Relaxed structures: CaZn3SeTe3

Hydrostatic pressure was applied to CaZn3SeTe3. The atoms and the lattice relaxed at each pressure.

CaZn3SeTe3 (R3m), relaxed in optB86b-vdW (VASP):
{"group": "R3m", "cell": {"a": 4.387, "c": 43.74}, "sites": [["Ca", "3a", 0, 0, 0.3783], ["Se", "3a", 0, 0, 0.0702], ["Te", "3a", 0, 0, 0.3076], ["Te", "3a", 0, 0, 0.5599], ["Te", "3a", 0, 0, 0.813], ["Zn", "3a", 0, 0, 0.1269], ["Zn", "3a", 0, 0, 0.6205], ["Zn", "3a", 0, 0, 0.8738]]}

CaZn3SeTe3 (R3m), at 2 GPa, relaxed in r2SCAN (our DFT code):
{"group": "R3m", "cell": {"a": 4.319, "c": 43.168}, "sites": [["Ca", "3a", 0, 0, 0.378], ["Se", "3a", 0, 0, 0.0706], ["Te", "3a", 0, 0, 0.3074], ["Te", "3a", 0, 0, 0.5598], ["Te", "3a", 0, 0, 0.8131], ["Zn", "3a", 0, 0, 0.127], ["Zn", "3a", 0, 0, 0.6203], ["Zn", "3a", 0, 0, 0.8737]]}

CaZn3SeTe3 (R3m), at 2 GPa, relaxed in PBEsol (our DFT code):
{"group": "R3m", "cell": {"a": 4.282, "c": 42.865}, "sites": [["Ca", "3a", 0, 0, 0.3779], ["Se", "3a", 0, 0, 0.0706], ["Te", "3a", 0, 0, 0.3073], ["Te", "3a", 0, 0, 0.5598], ["Te", "3a", 0, 0, 0.8132], ["Zn", "3a", 0, 0, 0.1271], ["Zn", "3a", 0, 0, 0.6203], ["Zn", "3a", 0, 0, 0.8738]]}

CaZn3SeTe3 (R3m), at 2 GPa, relaxed in LDA (CP2K):
{"group": "R3m", "cell": {"a": 4.254, "c": 42.562}, "sites": [["Ca", "3a", 0, 0, 0.6223], ["Se", "3a", 0, 0, 0.9295], ["Te", "3a", 0, 0, 0.1869], ["Te", "3a", 0, 0, 0.4401], ["Te", "3a", 0, 0, 0.6925], ["Zn", "3a", 0, 0, 0.1262], ["Zn", "3a", 0, 0, 0.3795], ["Zn", "3a", 0, 0, 0.8729]]}

CaZn3SeTe3 (R3m), at 4 GPa, relaxed in r2SCAN (our DFT code):
{"group": "R3m", "cell": {"a": 4.266, "c": 42.726}, "sites": [["Ca", "3a", 0, 0, 0.3777], ["Se", "3a", 0, 0, 0.0706], ["Te", "3a", 0, 0, 0.3074], ["Te", "3a", 0, 0, 0.5599], ["Te", "3a", 0, 0, 0.8132], ["Zn", "3a", 0, 0, 0.1271], ["Zn", "3a", 0, 0, 0.6204], ["Zn", "3a", 0, 0, 0.8738]]}

CaZn3SeTe3 (R3m), at 4 GPa, relaxed in PBEsol (our DFT code):
{"group": "R3m", "cell": {"a": 4.228, "c": 42.453}, "sites": [["Ca", "3a", 0, 0, 0.3775], ["Se", "3a", 0, 0, 0.0707], ["Te", "3a", 0, 0, 0.3074], ["Te", "3a", 0, 0, 0.5599], ["Te", "3a", 0, 0, 0.8132], ["Zn", "3a", 0, 0, 0.1271], ["Zn", "3a", 0, 0, 0.6203], ["Zn", "3a", 0, 0, 0.8738]]}

CaZn3SeTe3 (R3m), at 4 GPa, relaxed in LDA (CP2K):
{"group": "R3m", "cell": {"a": 4.206, "c": 42.16}, "sites": [["Ca", "3a", 0, 0, 0.3774], ["Se", "3a", 0, 0, 0.0705], ["Te", "3a", 0, 0, 0.3076], ["Te", "3a", 0, 0, 0.56], ["Te", "3a", 0, 0, 0.8131], ["Zn", "3a", 0, 0, 0.1271], ["Zn", "3a", 0, 0, 0.6205], ["Zn", "3a", 0, 0, 0.8738]]}

CaZn3SeTe3 (R3m), at 6 GPa, relaxed in r2SCAN (our DFT code):
{"group": "R3m", "cell": {"a": 4.219, "c": 42.351}, "sites": [["Ca", "3a", 0, 0, 0.6225], ["Se", "3a", 0, 0, 0.9294], ["Te", "3a", 0, 0, 0.1868], ["Te", "3a", 0, 0, 0.4401], ["Te", "3a", 0, 0, 0.6925], ["Zn", "3a", 0, 0, 0.1262], ["Zn", "3a", 0, 0, 0.3796], ["Zn", "3a", 0, 0, 0.8729]]}

CaZn3SeTe3 (R3m), at 6 GPa, relaxed in PBEsol (our DFT code):
{"group": "R3m", "cell": {"a": 4.182, "c": 42.087}, "sites": [["Ca", "3a", 0, 0, 0.6227], ["Se", "3a", 0, 0, 0.9293], ["Te", "3a", 0, 0, 0.1867], ["Te", "3a", 0, 0, 0.44], ["Te", "3a", 0, 0, 0.6925], ["Zn", "3a", 0, 0, 0.1262], ["Zn", "3a", 0, 0, 0.3797], ["Zn", "3a", 0, 0, 0.8728]]}

CaZn3SeTe3 (R3m), at 6 GPa, relaxed in optB86b-vdW (VASP):
{"group": "R3m", "cell": {"a": 4.217, "c": 42.365}, "sites": [["Ca", "3a", 0, 0, 0.6227], ["Se", "3a", 0, 0, 0.9296], ["Te", "3a", 0, 0, 0.1868], ["Te", "3a", 0, 0, 0.44], ["Te", "3a", 0, 0, 0.6922], ["Zn", "3a", 0, 0, 0.1262], ["Zn", "3a", 0, 0, 0.3795], ["Zn", "3a", 0, 0, 0.873]]}

CaZn3SeTe3 (R3m), at 6 GPa, relaxed in LDA (CP2K):
{"group": "R3m", "cell": {"a": 4.164, "c": 41.817}, "sites": [["Ca", "3a", 0, 0, 0.6228], ["Se", "3a", 0, 0, 0.9295], ["Te", "3a", 0, 0, 0.1868], ["Te", "3a", 0, 0, 0.44], ["Te", "3a", 0, 0, 0.6924], ["Zn", "3a", 0, 0, 0.1262], ["Zn", "3a", 0, 0, 0.3795], ["Zn", "3a", 0, 0, 0.8729]]}
